Crystal record: InScNP (R3m)

InScNP was built from InGaNP (R3m; itself made from GaN by substitution) by replacing Ga by Sc.

VASP relaxed the cell in PBEsol, with PBE PAW potentials (N, P, Sc_sv, In_d), a 520 eV cutoff, Gaussian smearing of 0.1 eV. A copy was also relaxed with the machine-learned potential SevenNet-l3i5.

Computing times, on virtual CPUs of a shared server
Method | k-points | One run
PBEsol (VASP) | 12×12×12 | 3.5 min on 1 CPU
SevenNet-l3i5 | n/a | 1.7 s on 1 CPU
One run is the wall time to compute the 4-atom cell from scratch, at fixed geometry with those k-points, plus any analysis of its bands, orbitals and charges, which differs between methods.

The formation energy's elemental references include orthorhombic P.

The crystal is trigonal (R3m). Its primitive cell in fractional coordinates:
a, b, c = 3.761, 3.761, 6.643 Å; α, β, γ = 106.44°, 106.44°, 60°
N 0.1308 0.1308 0.3924
P 0.6205 0.6205 0.8616
Sc 0.4843 0.4843 0.4529
In 0.0143 0.0143 0.043

Sc has 3 N at 2.20 and 1 P at 2.57 Å; In has 1 N at 2.19 and 3 P at 2.45 Å.

Method | Band gap (eV) | Formation energy (eV/atom) | Volume per atom (Å³) | Bulk modulus (GPa)
PBEsol | 0.20 | −0.653 | 19.23 | n/a
SevenNet-l3i5 | n/a | −0.683 | 19.56 | 89

At 0 K, SevenNet-l3i5 finds no imaginary vibration in a supercell of 32 atoms.